Relaxed structures: Si

In pure Si, every Si atom was replaced by Ge or Sn. Each began in the structure of Si, and the atoms and the lattice relaxed within its symmetry.

Si (C2/m), relaxed in LDA (CP2K):
{"group": "C2/m", "cell": {"a": 13.686, "b": 3.81, "c": 6.275, "beta": 96.7}, "sites": [["Si", "4i", 0.0553, 0, 0.3733], ["Si", "4i", 0.0589, 0.5, 0.1533], ["Si", "4i", 0.2125, 0, 0.5573], ["Si", "4i", 0.227, 0.5, 0.0855]]}

Ge (C2/m), relaxed in r2SCAN (our DFT code):
{"group": "C2/m", "cell": {"a": 14.432, "b": 4.019, "c": 6.608, "beta": 96.84}, "sites": [["Ge", "4i", 0.0555, 0, 0.3741], ["Ge", "4i", 0.0591, 0.5, 0.1534], ["Ge", "4i", 0.2127, 0, 0.5569], ["Ge", "4i", 0.2275, 0.5, 0.0855]]}

Ge (C2/m), relaxed in PBEsol (our DFT code):
{"group": "C2/m", "cell": {"a": 14.416, "b": 4.022, "c": 6.606, "beta": 96.82}, "sites": [["Ge", "4i", 0.0551, 0, 0.3731], ["Ge", "4i", 0.0592, 0.5, 0.1533], ["Ge", "4i", 0.2125, 0, 0.5563], ["Ge", "4i", 0.2276, 0.5, 0.0856]]}

Ge (C2/m), relaxed in HSE06 (our DFT code):
{"group": "C2/m", "cell": {"a": 14.467, "b": 4.027, "c": 6.617, "beta": 96.9}, "sites": [["Ge", "4i", 0.0556, 0, 0.3742], ["Ge", "4i", 0.0594, 0.5, 0.1536], ["Ge", "4i", 0.2128, 0, 0.5567], ["Ge", "4i", 0.2274, 0.5, 0.0856]]}

Ge (C2/m), relaxed in LDA (CP2K):
{"group": "C2/m", "cell": {"a": 14.212, "b": 3.961, "c": 6.512, "beta": 96.78}, "sites": [["Ge", "4i", 0.0552, 0, 0.3736], ["Ge", "4i", 0.059, 0.5, 0.1532], ["Ge", "4i", 0.2124, 0, 0.5569], ["Ge", "4i", 0.2277, 0.5, 0.0856]]}

Sn (C2/m), relaxed in r2SCAN (our DFT code):
{"group": "C2/m", "cell": {"a": 16.656, "b": 4.66, "c": 7.644, "beta": 96.84}, "sites": [["Sn", "4i", 0.0546, 0, 0.3716], ["Sn", "4i", 0.0593, 0.5, 0.153], ["Sn", "4i", 0.2122, 0, 0.5557], ["Sn", "4i", 0.2272, 0.5, 0.0853]]}

Sn (C2/m), relaxed in PBEsol (our DFT code):
{"group": "C2/m", "cell": {"a": 16.568, "b": 4.647, "c": 7.605, "beta": 96.86}, "sites": [["Sn", "4i", 0.0541, 0, 0.3703], ["Sn", "4i", 0.0594, 0.5, 0.1529], ["Sn", "4i", 0.2119, 0, 0.5546], ["Sn", "4i", 0.2273, 0.5, 0.0854]]}

Sn (C2/m), relaxed in HSE06 (our DFT code):
{"group": "C2/m", "cell": {"a": 16.639, "b": 4.65, "c": 7.627, "beta": 96.93}, "sites": [["Sn", "4i", 0.0549, 0, 0.3721], ["Sn", "4i", 0.0595, 0.5, 0.1532], ["Sn", "4i", 0.2125, 0, 0.5556], ["Sn", "4i", 0.2272, 0.5, 0.0855]]}

Sn (C2/m), relaxed in LDA (CP2K):
{"group": "C2/m", "cell": {"a": 16.272, "b": 4.55, "c": 7.469, "beta": 96.79}, "sites": [["Sn", "4i", 0.0546, 0, 0.3717], ["Sn", "4i", 0.0591, 0.5, 0.1529], ["Sn", "4i", 0.2122, 0, 0.5559], ["Sn", "4i", 0.2272, 0.5, 0.0853]]}
